Trigonal Mo2ReS4Se2 from first principles

Mo2ReS4Se2 was modelled from Ta2WS4Se2 (P3m1) by replacing W by Re, then replacing Ta by Mo.

How was it computed?
Structure relaxed by rVV10 in our DFT code.

Computing times, on virtual CPUs of a shared AMD EPYC server
Method | k-points | One run
rVV10 (our DFT code) | 10×10×2 | 29 s on 1 CPU
r2SCAN+D3(BJ) (GPAW) | 10×10×2 | not given
v2-sregTM (VASP) | 10×10×2 | not given
HSE06+D3(BJ) (our DFT code) | 10×10×2 | 59 s on 6 CPUs
One run is the wall time to compute the 9-atom cell from scratch, at fixed geometry with those k-points, plus any analysis of its bands, orbitals and charges, which differs between methods.

A machine-learned potential finds that this structure, once disturbed, distorts and gains at least 19 meV per atom. The formation energy's elemental references include the S8 molecule. The density of states is a broadened average over interpolated bands, and can be 20% or more from the value at the Fermi level itself. The geometry comes from the rVV10 functional, which tends to make lattice constants too large, by up to about 3%.

Where are the atoms?
The crystal is trigonal (P3m1). Its primitive cell in POSCAR format:
Mo2ReS4Se2
1.0
3.2213 0 0
-1.6106 2.7897 0
0 0 19.5807
S Se Mo Re
4 2 2 1
Direct
0 0 0.2387
0 0 0.3997
0.3333 0.6667 0.0827
0.3333 0.6667 0.9217
0.3333 0.6667 0.5591
0.3333 0.6667 0.7406
0 0 0.0022
0.3333 0.6667 0.3191
0 0 0.6494

What does the calculation predict?
Property | rVV10
Formation energy (eV/atom) | −0.640
Volume per atom (Å³) | 19.55
Density of states at E_F (states/eV per atom) | 0.28

It has no band gap in rVV10. It has none in HSE06+D3(BJ) either.